Relaxed structures: TiNiGeSi

A uniaxial stress strained TiNiGeSi along [100]. Positive strain is tensile. Indices refer to the conventional cell of the ordered crystal (Pm). The atoms and the rest of the lattice relaxed, so that the only stress is the imposed one.

TiNiGeSi (Pm), +1% uniaxial strain along [100], relaxed in PBEsol (GPAW):
{"group": "Pm", "cell": {"a": 6.003, "b": 2.881, "c": 6.47, "beta": 91.56}, "sites": [["Ge", "1a", 0.1849, 0, 0.5318], ["Ge", "1b", 0.8102, 0.5, 0.4099], ["Ni", "1a", 0.022, 0, 0.1743], ["Ni", "1a", 0.4907, 0, 0.311], ["Si", "1a", 0.6771, 0, 0.9965], ["Si", "1b", 0.3186, 0.5, 0.0689], ["Ti", "1b", 0.514, 0.5, 0.694], ["Ti", "1b", 0.9825, 0.5, 0.8136]]}

TiNiGeSi (Pm), +2% uniaxial strain along [100], relaxed in PBEsol (GPAW):
{"group": "Pm", "cell": {"a": 6.063, "b": 2.872, "c": 6.446, "beta": 91.65}, "sites": [["Ge", "1a", 0.1859, 0, 0.5329], ["Ge", "1b", 0.8101, 0.5, 0.4094], ["Ni", "1a", 0.0223, 0, 0.174], ["Ni", "1a", 0.4904, 0, 0.3113], ["Si", "1a", 0.6771, 0, 0.9975], ["Si", "1b", 0.318, 0.5, 0.0679], ["Ti", "1b", 0.5152, 0.5, 0.693], ["Ti", "1b", 0.981, 0.5, 0.814]]}

TiNiGeSi (Pm), +3% uniaxial strain along [100], relaxed in PBEsol (GPAW):
{"group": "Pm", "cell": {"a": 6.122, "b": 2.863, "c": 6.423, "beta": 91.73}, "sites": [["Ge", "1a", 0.187, 0, 0.5342], ["Ge", "1b", 0.8101, 0.5, 0.4087], ["Ni", "1a", 0.0226, 0, 0.1738], ["Ni", "1a", 0.4901, 0, 0.3115], ["Si", "1a", 0.677, 0, 0.9983], ["Si", "1b", 0.3172, 0.5, 0.067], ["Ti", "1b", 0.5166, 0.5, 0.692], ["Ti", "1b", 0.9795, 0.5, 0.8143]]}

TiNiGeSi (Pm), +3% uniaxial strain along [100], other dimensions held, relaxed in PBEsol (GPAW):
{"group": "Pm", "cell": {"a": 6.122, "b": 2.892, "c": 6.495, "beta": 91.5}, "sites": [["Ge", "1a", 0.1869, 0, 0.5326], ["Ge", "1b", 0.8097, 0.5, 0.4095], ["Ni", "1a", 0.0211, 0, 0.1743], ["Ni", "1a", 0.4907, 0, 0.3101], ["Si", "1a", 0.6774, 0, 0.9966], ["Si", "1b", 0.3171, 0.5, 0.0694], ["Ti", "1b", 0.5153, 0.5, 0.693], ["Ti", "1b", 0.9819, 0.5, 0.8146]]}
